Relaxed structures: InBiS2

In InBiS2, a fraction x of the Bi atoms was replaced by Sb. Every composition used one cell of 16 atoms with 4 of these sites, and the atoms and the lattice relaxed.

In4Bi3SbS8 (R-3m), unstable to distortion according to a learned potential, relaxed in PBEsol (GPAW):
{"group": "R-3m", "cell": {"a": 7.412, "c": 25.098}, "sites": [["Bi", "9e", 0, 0.5, 0], ["In", "3b", 0, 0, 0.5], ["In", "9d", 0, 0.5, 0.5], ["S", "6c", 0, 0, 0.1071], ["S", "18h", 0.0003, 0.5002, 0.8912], ["Sb", "3a", 0, 0, 0]]}

In2BiSbS4 (P2/m), relaxed in r2SCAN (VASP):
{"group": "P2/m", "cell": {"a": 6.465, "b": 3.743, "c": 8.651, "beta": 104.44}, "sites": [["Bi", "1e", 0.5, 0.5, 0], ["In", "1f", 0, 0.5, 0.5], ["In", "1g", 0.5, 0, 0.5], ["S", "2m", 0.107, 0, 0.3229], ["S", "2n", 0.3907, 0.5, 0.6721], ["Sb", "1a", 0, 0, 0]]}

In2BiSbS4 (P2/m), relaxed in PBEsol (GPAW):
{"group": "P2/m", "cell": {"a": 6.398, "b": 3.702, "c": 8.601, "beta": 104.38}, "sites": [["Bi", "1e", 0.5, 0.5, 0], ["In", "1f", 0, 0.5, 0.5], ["In", "1g", 0.5, 0, 0.5], ["S", "2m", 0.1064, 0, 0.3212], ["S", "2n", 0.3911, 0.5, 0.6736], ["Sb", "1a", 0, 0, 0]]}

In4BiSb3S8 (R-3m), unstable to distortion according to a learned potential, relaxed in PBEsol (GPAW):
{"group": "R-3m", "cell": {"a": 7.381, "c": 24.885}, "sites": [["Bi", "3b", 0, 0, 0.5], ["In", "3a", 0, 0, 0], ["In", "9e", 0, 0.5, 0], ["S", "6c", 0, 0, 0.3912], ["S", "18h", 0.0003, 0.5002, 0.607], ["Sb", "9d", 0, 0.5, 0.5]]}

InSbS2 (R-3m), relaxed in r2SCAN (VASP):
{"group": "R-3m", "cell": {"a": 3.725, "c": 24.903}, "sites": [["In", "3b", 0, 0, 0.5], ["S", "6c", 0, 0, 0.1076], ["Sb", "3a", 0, 0, 0]]}

InSbS2 (R-3m), relaxed in PBEsol (GPAW):
{"group": "R-3m", "cell": {"a": 3.683, "c": 24.773}, "sites": [["In", "3b", 0, 0, 0.5], ["S", "6c", 0, 0, 0.107], ["Sb", "3a", 0, 0, 0]]}
